Relaxed structures: TiCoNiAl

In TiCoNiAl, one Co atom in 8 was replaced by Pd, Pt or Au. All runs used one cell of 32 atoms, in which the atoms and the lattice relaxed.

TiCoNiAl (F-43m), relaxed in PBEsol (VASP):
{"group": "F-43m", "cell": {"a": 5.791}, "sites": [["Al", "4b", 0, 0, 0.5], ["Co", "4d", 0.25, 0.25, 0.75], ["Ni", "4c", 0.25, 0.25, 0.25], ["Ti", "4a", 0, 0, 0]]}

Pd substituting for Co in TiCoNiAl (F-43m), 1 in 8, relaxed in r2SCAN (VASP):
{"group": "F-43m", "cell": {"a": 11.687}, "sites": [["Al", "16e", 0.1228, 0.1228, 0.8772], ["Al", "16e", 0.126, 0.126, 0.374], ["Co", "4c", 0.25, 0.25, 0.25], ["Co", "24f", 0, 0, 0.2504], ["Ni", "4a", 0, 0, 0], ["Ni", "4b", 0, 0, 0.5], ["Ni", "24g", 0.0025, 0.25, 0.25], ["Pd", "4d", 0.25, 0.25, 0.75], ["Ti", "16e", 0.1211, 0.1211, 0.6211], ["Ti", "16e", 0.1252, 0.1252, 0.1252]]}

Pd substituting for Co in TiCoNiAl (F-43m), 1 in 8, relaxed in PBEsol (VASP):
{"group": "F-43m", "cell": {"a": 11.642}, "sites": [["Al", "16e", 0.1228, 0.1228, 0.8772], ["Al", "16e", 0.126, 0.126, 0.374], ["Co", "4c", 0.25, 0.25, 0.25], ["Co", "24f", 0, 0, 0.2505], ["Ni", "4a", 0, 0, 0], ["Ni", "4b", 0, 0, 0.5], ["Ni", "24g", 0.0018, 0.25, 0.25], ["Pd", "4d", 0.25, 0.25, 0.75], ["Ti", "16e", 0.121, 0.121, 0.621], ["Ti", "16e", 0.1253, 0.1253, 0.1253]]}

Pt substituting for Co in TiCoNiAl (F-43m), 1 in 8, spin-polarized, relaxed in r2SCAN (VASP) (doubtful: the cells may be in different spin or electronic states, so their differences needn't come from the stated change):
{"group": "F-43m", "cell": {"a": 11.769}, "sites": [["Al", "16e", 0.1224, 0.1224, 0.8776], ["Al", "16e", 0.1257, 0.1257, 0.3743], ["Co", "4c", 0.25, 0.25, 0.25], ["Co", "24f", 0, 0, 0.25], ["Ni", "4a", 0, 0, 0], ["Ni", "4b", 0, 0, 0.5], ["Ni", "24g", 0.0003, 0.25, 0.25], ["Pt", "4d", 0.25, 0.25, 0.75], ["Ti", "16e", 0.122, 0.122, 0.622], ["Ti", "16e", 0.1254, 0.1254, 0.1254]]}

Pt substituting for Co in TiCoNiAl (F-43m), 1 in 8, spin-polarized, relaxed in PBEsol (VASP):
{"group": "F-43m", "cell": {"a": 11.648}, "sites": [["Al", "16e", 0.1222, 0.1222, 0.8778], ["Al", "16e", 0.126, 0.126, 0.374], ["Co", "4c", 0.25, 0.25, 0.25], ["Co", "24f", 0, 0, 0.2504], ["Ni", "4a", 0, 0, 0], ["Ni", "4b", 0, 0, 0.5], ["Ni", "24g", 0.0012, 0.25, 0.25], ["Pt", "4d", 0.25, 0.25, 0.75], ["Ti", "16e", 0.121, 0.121, 0.621], ["Ti", "16e", 0.1254, 0.1254, 0.1254]]}

Au substituting for Co in TiCoNiAl (F-43m), 1 in 8, relaxed in r2SCAN (VASP):
{"group": "F-43m", "cell": {"a": 11.717}, "sites": [["Al", "16e", 0.1215, 0.1215, 0.8785], ["Al", "16e", 0.1262, 0.1262, 0.3738], ["Au", "4d", 0.25, 0.25, 0.75], ["Co", "4c", 0.25, 0.25, 0.25], ["Co", "24f", 0, 0, 0.2505], ["Ni", "4a", 0, 0, 0], ["Ni", "4b", 0, 0, 0.5], ["Ni", "24g", 0.0043, 0.25, 0.25], ["Ti", "16e", 0.1198, 0.1198, 0.6198], ["Ti", "16e", 0.1254, 0.1254, 0.1254]]}

Au substituting for Co in TiCoNiAl (F-43m), 1 in 8, relaxed in PBEsol (VASP):
{"group": "F-43m", "cell": {"a": 11.673}, "sites": [["Al", "16e", 0.1215, 0.1215, 0.8785], ["Al", "16e", 0.1262, 0.1262, 0.3738], ["Au", "4d", 0.25, 0.25, 0.75], ["Co", "4c", 0.25, 0.25, 0.25], ["Co", "24f", 0, 0, 0.2506], ["Ni", "4a", 0, 0, 0], ["Ni", "4b", 0, 0, 0.5], ["Ni", "24g", 0.0035, 0.25, 0.25], ["Ti", "16e", 0.1197, 0.1197, 0.6197], ["Ti", "16e", 0.1255, 0.1255, 0.1255]]}
